Relaxed structures: Ag3AsSe3

In Ag3AsSe3, every As atom was replaced by P, Sb or Bi. Each began in the structure of Ag3AsSe3, and the atoms and the lattice relaxed within its symmetry.

Ag3AsSe3 (R3c), unstable to distortion according to a learned potential, relaxed in PBE (Quantum ESPRESSO):
{"group": "R3c", "cell": {"a": 11.431, "c": 9.264}, "sites": [["Ag", "18b", 0.0308, 0.406, 0.3839], ["As", "6a", 0, 0, 0.0049], ["Se", "18b", 0.2152, 0.4495, 0.0424]]}

Ag3SbSe3 (R3c), relaxed in PBE (Quantum ESPRESSO):
{"group": "R3c", "cell": {"a": 11.532, "c": 9.462}, "sites": [["Ag", "18b", 0.039, 0.2921, 0.7118], ["Sb", "6a", 0, 0, 0.02], ["Se", "18b", 0.2091, 0.4393, 0.0428]]}

Ag3BiSe3 (R3c), relaxed in PBE (Quantum ESPRESSO):
{"group": "R3c", "cell": {"a": 11.972, "c": 8.683}, "sites": [["Ag", "18b", 0.0259, 0.3919, 0.3772], ["Bi", "6a", 0, 0, 0.0441], ["Se", "18b", 0.2126, 0.444, 0.036]]}

Ag3SbSe3 (R3c), held on the lattice of Ag3AsSe3, relaxed in PBE (Quantum ESPRESSO):
{"group": "R3c", "cell": {"a": 11.429, "c": 9.268}, "sites": [["Ag", "18b", 0.0405, 0.2871, 0.7099], ["Sb", "6a", 0, 0, 0.0269], ["Se", "18b", 0.2047, 0.4398, 0.0424]]}
